Relaxed structures: WCo3

In WCo3, one W atom in 6 was replaced by Al, Y or Ir. All runs used one cell of 24 atoms, in which the atoms and the lattice relaxed.

Al substituting for W in WCo3 (P63/mmc), 1 in 6, spin-polarized, relaxed in PBEsol:
{"group": "R32", "cell": {"a": 8.711, "c": 12.124}, "sites": [["Al", "3b", 0, 0, 0.5], ["Co", "9d", 0, 0.1723, 0], ["Co", "9e", 0, 0.4938, 0.5], ["Co", "18f", 0, 0.1725, 0.6669], ["Co", "18f", 0.0006, 0.4951, 0.8334], ["W", "6c", 0, 0, 0.1687], ["W", "9d", 0, 0.6668, 0]]}

Y substituting for W in WCo3 (P63/mmc), 1 in 6, spin-polarized, relaxed in PBEsol:
{"group": "R32", "cell": {"a": 8.808, "c": 12.245}, "sites": [["Co", "9d", 0, 0.4958, 0], ["Co", "9e", 0, 0.1691, 0.5], ["Co", "18f", 0.0023, 0.1803, 0.171], ["Co", "18f", 0.0091, 0.4989, 0.3324], ["W", "6c", 0, 0, 0.3309], ["W", "9e", 0, 0.6641, 0.5], ["Y", "3a", 0, 0, 0]]}

Ir substituting for W in WCo3 (P63/mmc), 1 in 6, spin-polarized, relaxed in PBEsol:
{"group": "R32", "cell": {"a": 8.741, "c": 12.132}, "sites": [["Co", "9d", 0, 0.4945, 0], ["Co", "9e", 0, 0.1724, 0.5], ["Co", "18f", 0.0001, 0.495, 0.3338], ["Co", "18f", 0.0002, 0.1683, 0.8339], ["Ir", "3a", 0, 0, 0], ["W", "6c", 0, 0, 0.335], ["W", "9e", 0, 0.6684, 0.5]]}
